Pt5S3Se5Te2 (P3m1)

The starting structure is that of PtSe2 (P-3m1), with 1/5 of the Se replaced by Te and 3/10 of the Se replaced by S in one ordered arrangement.

Our DFT code relaxed the cell in r2SCAN+D3(BJ), with our DFT code's soft PAW datasets, plane waves to 500 eV, Gaussian smearing of 0.1 eV. That geometry also served for the hybrid HSE12s (our DFT code). A copy was also relaxed with rVV10 (our DFT code) and the hybrid HSE06+D3(BJ) (our DFT code).

Computing times, on virtual CPUs of a shared AMD EPYC server
Method | k-points | One run
r2SCAN+D3(BJ) (our DFT code) | 10×10×1 | 2.2 min on 1 CPU
r2SCAN+D3(BJ) (VASP) | 10×10×1 | not given
rVV10 (our DFT code) | 10×10×1 | 80 s on 1 CPU
r2SCAN+rVV10 (VASP) | 10×10×1 | not given
HSE12s (our DFT code) | 10×10×1 | 2.7 min on 8 CPUs
HSE06+D3(BJ) (our DFT code) | 10×10×1 | 3.2 min on 8 CPUs
One run is the wall time to compute the 15-atom cell from scratch, at fixed geometry with those k-points, plus any analysis of its bands, orbitals and charges, which differs between methods.

The formation energy's elemental references include the S8 molecule. HSE06+D3(BJ) (our DFT code): In tests on layered crystals, this functional made a layer's own lattice about 1% too small, and put the layers about 3% too close. HSE12s tends to make a metal's bands too wide and its moments too large, so a GGA is often nearer to measurement. HSE06+D3(BJ) tends to make a metal's bands too wide and its moments too large, so a GGA is often nearer to measurement. HSE12s is a refit of the screened hybrid HSE06, with more exact exchange of half the range. The density of states is a broadened average over interpolated bands, and can be 20% or more from the value at the Fermi level itself.

The crystal is trigonal (P3m1). Its primitive cell in extended XYZ format, in Å:
15
Lattice="1.8653 -3.2307 0 -3.7305 0 0 0 0 -26.2986" pbc="T T T"
S 0 0 -22.287
S 0 0 -17.418
S 0 0 -0.854
Se 0 -2.154 -24.727
Se 0 -2.154 -19.861
Se 0 0 -12.404
Se 0 -2.154 -14.984
Se 0 -2.154 -3.223
Te 0 0 -6.05
Te 0 -2.154 -9.568
Pt -1.865 -1.077 -25.999
Pt -1.865 -1.077 -21.133
Pt -1.865 -1.077 -16.262
Pt -1.865 -1.077 -11.064
Pt -1.865 -1.077 -4.555

Property | Method and value
Formation energy (eV/atom) | r2SCAN+D3(BJ) gives −0.420, rVV10 gives −0.347, HSE06+D3(BJ) gives −0.448
Bulk modulus (GPa) | rVV10 gives 50
Density of states within 0.4 eV of E_F (states/eV per atom) | r2SCAN+D3(BJ) gives 0.23, rVV10 gives 0.31, HSE12s gives 0.14, HSE06+D3(BJ) gives 0.19
Shear modulus (GPa) | rVV10 gives 25

The tight-binding model GFN1-xTB has no result, as its cell changes shape by over a third as it relaxes.